Relaxed structures: Al2PAs

One point defect at a time was put into strained Al2PAs: Al-on-P antisite; As vacancy; P-on-As antisite. The perfect cell has 28 atoms. Its lattice was held, and the atoms relaxed.

A neutral Al-on-P antisite in Al2PAs (R3m), under +4.5% of biaxial strain in the (0001) plane ({111} on the underlying cubic axes), 28-atom cell, relaxed in PBEsol (Quantum ESPRESSO):
{"group": "R3", "cell": {"a": 10.897, "c": 18.867}, "sites": [["Al", "3a", 0, 0, 0.0122], ["Al", "3a", 0, 0, 0.5038], ["Al", "3a", 0, 0, 0.8627], ["Al", "9b", 0.0416, 0.2351, 0.1703], ["Al", "9b", 0.0465, 0.2341, 0.6652], ["Al", "9b", 0.1314, 0.7193, 0.5088], ["Al", "9b", 0.1415, 0.7096, 0.9971], ["As", "3a", 0, 0, 0.3736], ["As", "9b", 0.0486, 0.242, 0.0378], ["As", "9b", 0.1425, 0.7143, 0.3755], ["P", "9b", 0.0401, 0.2302, 0.5396], ["P", "9b", 0.1421, 0.7053, 0.8716]]}

A neutral As vacancy in Al2PAs (R3m), under +4.5% of biaxial strain in the (0001) plane ({111} on the underlying cubic axes), 28-atom cell, spin-polarized, relaxed in PBEsol (Quantum ESPRESSO):
{"group": "R3", "cell": {"a": 10.897, "c": 18.867}, "sites": [["Al", "3a", 0, 0, 0.0506], ["Al", "3a", 0, 0, 0.5707], ["Al", "9b", 0.0451, 0.2379, 0.7431], ["Al", "9b", 0.0468, 0.2339, 0.2341], ["Al", "9b", 0.142, 0.714, 0.0777], ["Al", "9b", 0.1445, 0.7147, 0.5766], ["As", "9b", 0.0433, 0.2376, 0.6118], ["As", "9b", 0.1435, 0.7139, 0.9465], ["P", "3a", 0, 0, 0.4457], ["P", "9b", 0.0469, 0.2332, 0.1072], ["P", "9b", 0.1449, 0.712, 0.4491]]}

A neutral P-on-As antisite in Al2PAs (R3m), under +4.5% of biaxial strain in the (0001) plane ({111} on the underlying cubic axes), 28-atom cell, relaxed in PBEsol (Quantum ESPRESSO):
{"group": "R3", "cell": {"a": 10.897, "c": 18.867}, "sites": [["Al", "3a", 0, 0, 0.0723], ["Al", "3a", 0, 0, 0.5705], ["Al", "9b", 0.0472, 0.238, 0.7419], ["Al", "9b", 0.0485, 0.2379, 0.237], ["Al", "9b", 0.1424, 0.7141, 0.0759], ["Al", "9b", 0.1478, 0.7128, 0.5715], ["As", "9b", 0.0488, 0.2397, 0.6113], ["As", "9b", 0.1425, 0.7157, 0.9452], ["P", "3a", 0, 0, 0.4448], ["P", "3a", 0, 0, 0.9453], ["P", "9b", 0.0475, 0.2372, 0.1109], ["P", "9b", 0.1436, 0.7138, 0.4454]]}
